Crystal record: MgCu7S6Se2 (P3m1)

This crystal was derived from MgZn7S6Se2 (P3m1; itself made from ZnS by substitution) by replacing Zn by Cu.

How was it computed?
VASP relaxed the cell in r2SCAN, with PBE PAW potentials (Mg, S, Cu, Se), a 500 eV cutoff, Gaussian smearing of 0.1 eV. A copy was also relaxed with PBEsol (VASP) and the machine-learned potential PET-MAD-S 1.6.

Computing times, on virtual CPUs of a shared Intel Xeon server
Method | k-points | One run
r2SCAN (VASP) | 10×10×1 | not given
r2SCAN (GPAW) | 10×10×1 | 5.5 min on 8 CPUs
PBEsol (VASP) | 10×10×1 | not given
r2SCAN+D4 (VASP) | 10×10×1 | not given
PET-MAD-S 1.6 | n/a | under 1 s on 1 CPU
One run is the wall time to compute the 16-atom cell from scratch, at fixed geometry with those k-points, plus any analysis of its bands, orbitals and charges, which differs between methods.

The formation energy's elemental references include the S8 molecule. The density of states is a broadened average over interpolated bands, and can be 20% or more from the value at the Fermi level itself.

Where are the atoms?
The crystal is trigonal (P3m1). Its primitive cell in extended XYZ format, in Å:
16
Lattice="-1.8657 -3.2315 0 3.7314 0 0 0 0 24.6262" pbc="T T T"
Mg 0 0 21.749
S 1.866 -1.077 14.531
S 0 0 24.196
S 0 -2.154 5.385
S 0 0 8.351
S 0 -2.154 20.762
S 1.866 -1.077 2.483
Cu 0 -2.154 18.526
Cu 0 -2.154 3.155
Cu 1.866 -1.077 0.209
Cu 0 0 6.087
Cu 0 -2.154 8.996
Cu 1.866 -1.077 12.318
Cu 0 0 15.18
Se 0 -2.154 11.386
Se 0 0 17.549

What does the calculation predict?
Property | Method and value
Formation energy (eV/atom) | r2SCAN gives −0.400, PBEsol gives −0.309, PET-MAD-S 1.6 gives −0.419
Volume per atom (Å³) | r2SCAN gives 18.56, PBEsol gives 18.19, PET-MAD-S 1.6 gives 18.52
Bulk modulus (GPa) | PET-MAD-S 1.6 gives 83
Density of states within 0.4 eV of E_F (states/eV per atom) | r2SCAN gives 0.72, PBEsol gives 0.71

It has no band gap in r2SCAN, and the states at the Fermi level are mainly Cu d and S p.

What is known of its stability?
At 0 K, PET-MAD-S 1.6 finds no imaginary vibration in a supercell of 64 atoms.